Relaxed structures: S

In pure S, every S atom was replaced by O or Se. Each began in the structure of S, and the atoms and the lattice relaxed within its symmetry.

O (P3221), unstable to distortion according to a learned potential, relaxed in r2SCAN+D3(BJ) (VASP):
{"group": "P3_221", "cell": {"a": 6.267, "c": 3.064}, "sites": [["O", "3b", 0, 0.9076, "5/6"], ["O", "6c", 0.2501, 0.5675, 0.0819]]}
